Lu3Fe13C2 (P6/mmm)

The starting structure is that of Tb3Ni13B2 (P6/mmm), with Ni replaced by Fe, B replaced by C, and Tb replaced by Lu.

Method
VASP relaxed the atoms and the lattice in PBE, with PBE PAW potentials (C, Fe_pv, Lu_3), a 520 eV cutoff, Gaussian smearing of 0.1 eV and 6×6×3 k-points along the computed cell's own vectors. The spins are collinear and spin–orbit coupling is left out, so no moment has an orbital part. An atom's moment is the part within a sphere round it, so the atoms' moments needn't add up to the cell's. In a test, such moments on V to Ni lay typically 0.2 to 0.4 μB from measured ordered moments. In a test, a search of spin orders like the one below ended with antiparallel spins for three in four known antiferromagnets, and with parallel ones for seven in eight ferromagnets.

Computing times, on virtual CPUs of a shared Intel Xeon server
Method | k-points | Work | Runs | Total CPU time
PBE (VASP) | 6×6×3 | 1 cell of 18 atoms, relaxed | 5 | 12 h
A total includes any relaxation, mostly from another method's geometry, and further runs for band edges, spin states, other properties or references, whose cells and meshes can differ.

The PBE formation energy is against the pure elements, each relaxed by the same method, and has no fitted corrections. In a test on known compounds, such values lay typically 0.05 eV per atom from measured enthalpies, and over 0.18 in one case of ten. It doesn't show whether the crystal is stable against other compounds.

Results
Property | Method and value
Net spin moment of the 18-atom cell | PBE gives 23.70 μB
Formation energy | PBE gives −0.116 eV/atom
Volume | PBE gives 12.82 Å³ per atom

In PBE the state given has parallel spins, and no gap or one of under 0.1 eV. Its spins started with sizes of 3 μB on Fe. The crystal was first relaxed from a start with parallel spins, and two other patterns of signs were then tried at that geometry. The first state is the one given. The nearest other had antiparallel spins that don't cancel, with a net moment of 4.25 μB for this cell, and lay 142 meV per atom of Fe above it. An order that wasn't tried may lie lower. The relaxation kept the symmetry of the atoms and their starting spins. Any distortions of under 0.02 Å were then averaged out.

Structure
The crystal is hexagonal (P6/mmm). Its 18-atom cell in fractional coordinates:
a, b, c = 4.993, 4.993, 10.693 Å; α, β, γ = 90°, 90°, 120°
C 0.6667 0.3333 0
C 0.3333 0.6667 0
Fe 0 0.5 0.5
Fe 0.5 0 0.5
Fe 0.5 0.5 0.5
Fe 0.6667 0.3333 0.3151
Fe 0.3333 0.6667 0.3151
Fe 0.3333 0.6667 0.6849
Fe 0.6667 0.3333 0.6849
Fe 0 0.5 0.1279
Fe 0.5 0 0.1279
Fe 0.5 0.5 0.1279
Fe 0 0.5 0.8721
Fe 0.5 0 0.8721
Fe 0.5 0.5 0.8721
Lu 0 0 0
Lu 0 0 0.3204
Lu 0 0 0.6796

Spin moments in μB, in the same order of atoms:
PBE: −0.07 −0.07 2.13 2.13 2.13 2.34 2.34 2.34 2.34 1.58 1.58 1.58 1.58 1.58 1.58 −0.30 −0.32 −0.32